Relaxed structures: AlSb

The crystal structure of AlSb at 0.5 GPa was changed from wurtzite to rocksalt, zinc blende or NiAs type. The composition was held, and the atoms and the lattice relaxed at 0.5 GPa within each structure's symmetry.

AlSb (Fm-3m), at 0.5 GPa, relaxed in PBE (Quantum ESPRESSO):
{"group": "Fm-3m", "cell": {"a": 5.741}, "sites": [["Al", "4a", 0, 0, 0], ["Sb", "4b", 0, 0, 0.5]]}

AlSb (F-43m), at 0.5 GPa, relaxed in PBE (Quantum ESPRESSO):
{"group": "F-43m", "cell": {"a": 6.202}, "sites": [["Al", "4a", 0, 0, 0], ["Sb", "4c", 0.25, 0.25, 0.25]]}

AlSb (P63/mmc), at 0.5 GPa, relaxed in PBE (Quantum ESPRESSO):
{"group": "P6_3/mmc", "cell": {"a": 4.135, "c": 6.389}, "sites": [["Al", "2a", 0, 0, 0], ["Sb", "2c", "1/3", "2/3", 0.25]]}
